Relaxed structures: Ta2IrCo5

Biaxial strain was applied to Ta2IrCo5 in the (010) plane. Positive strain is tensile. Indices refer to the conventional cell of the ordered crystal (Amm2). On the hexagonal axes of the simpler crystal in which Co and Ir aren't told apart, (010) is of the type {11-20}. The atoms and the rest of the lattice relaxed, so that the only stress is the imposed one.

Ta2IrCo5 (Amm2), -1.2% biaxial strain in the (010) plane, relaxed in PBEsol (VASP):
{"group": "Amm2", "cell": {"a": 4.114, "b": 5.273, "c": 8.842}, "sites": [["Co", "2a", 0, 0, 0.8411], ["Co", "4d", 0, 0.2406, 0.0787], ["Co", "4e", 0.5, 0.2342, 0.9174], ["Ir", "2b", 0.5, 0, 0.1596], ["Ta", "2a", 0, 0, 0.3425], ["Ta", "2b", 0.5, 0, 0.6645]]}

Ta2IrCo5 (Amm2), -2.4% biaxial strain in the (010) plane, relaxed in PBEsol (VASP):
{"group": "Amm2", "cell": {"a": 4.064, "b": 5.336, "c": 8.734}, "sites": [["Co", "2a", 0, 0, 0.8407], ["Co", "4d", 0, 0.2391, 0.0794], ["Co", "4e", 0.5, 0.2315, 0.9165], ["Ir", "2b", 0.5, 0, 0.1601], ["Ta", "2a", 0, 0, 0.3449], ["Ta", "2b", 0.5, 0, 0.6625]]}

Ta2IrCo5 (Amm2), -3.6% biaxial strain in the (010) plane, relaxed in PBEsol (VASP):
{"group": "Amm2", "cell": {"a": 4.014, "b": 5.419, "c": 8.627}, "sites": [["Co", "2a", 0, 0, 0.8399], ["Co", "4d", 0, 0.2368, 0.0804], ["Co", "4e", 0.5, 0.2272, 0.9153], ["Ir", "2b", 0.5, 0, 0.161], ["Ta", "2a", 0, 0, 0.3481], ["Ta", "2b", 0.5, 0, 0.6596]]}

Ta2IrCo5 (Amm2), -3.6% biaxial strain in the (010) plane, other dimensions held, relaxed in PBEsol (VASP):
{"group": "Amm2", "cell": {"a": 4.014, "b": 5.22, "c": 8.627}, "sites": [["Co", "2a", 0, 0, 0.8408], ["Co", "4d", 0, 0.2406, 0.0795], ["Co", "4e", 0.5, 0.2336, 0.9165], ["Ir", "2b", 0.5, 0, 0.1595], ["Ta", "2a", 0, 0, 0.3443], ["Ta", "2b", 0.5, 0, 0.6633]]}
